Relaxed structures: La2FeAlO6

In La2FeAlO6, every Al atom was replaced by Sc or Ti. Each began in the structure of La2FeAlO6, and the atoms and the lattice relaxed within its symmetry.

La2FeAlO6 (P4/mmm), spin-polarized, unstable to distortion according to a learned potential, relaxed in PBE (VASP):
{"group": "P4/mmm", "cell": {"a": 5.504, "c": 3.795}, "sites": [["Al", "1c", 0.5, 0.5, 0], ["Fe", "1a", 0, 0, 0], ["La", "2e", 0, 0.5, 0.5], ["O", "1b", 0, 0, 0.5], ["O", "1d", 0.5, 0.5, 0.5], ["O", "4j", 0.2569, 0.2569, 0]]}

La2FeScO6 (P4/mmm), spin-polarized, unstable to distortion according to a learned potential, relaxed in PBE (VASP) (doubtful: the cells may be in different spin or electronic states, so their differences needn't come from the stated change):
{"group": "P4/mmm", "cell": {"a": 5.545, "c": 4.003}, "sites": [["Fe", "1a", 0, 0, 0], ["La", "2e", 0, 0.5, 0.5], ["O", "1b", 0, 0, 0.5], ["O", "1d", 0.5, 0.5, 0.5], ["O", "4j", 0.2406, 0.2406, 0], ["Sc", "1c", 0.5, 0.5, 0]]}

La2FeTiO6 (P4/mmm), spin-polarized, unstable to distortion according to a learned potential, relaxed in PBE (VASP) (doubtful: the cells may be in different spin or electronic states, so their differences needn't come from the stated change):
{"group": "P4/mmm", "cell": {"a": 5.521, "c": 3.917}, "sites": [["Fe", "1a", 0, 0, 0], ["La", "2e", 0, 0.5, 0.5], ["O", "1b", 0, 0, 0.5], ["O", "1d", 0.5, 0.5, 0.5], ["O", "4j", 0.2522, 0.2522, 0], ["Ti", "1c", 0.5, 0.5, 0]]}

La2FeTiO6 (P4/mmm), held on the lattice of La2FeAlO6, spin-polarized, relaxed in PBE (VASP):
{"group": "P4/mmm", "cell": {"a": 5.504, "c": 3.796}, "sites": [["Fe", "1a", 0, 0, 0], ["La", "2e", 0, 0.5, 0.5], ["O", "1b", 0, 0, 0.5], ["O", "1d", 0.5, 0.5, 0.5], ["O", "4j", 0.2527, 0.2527, 0], ["Ti", "1c", 0.5, 0.5, 0]]}
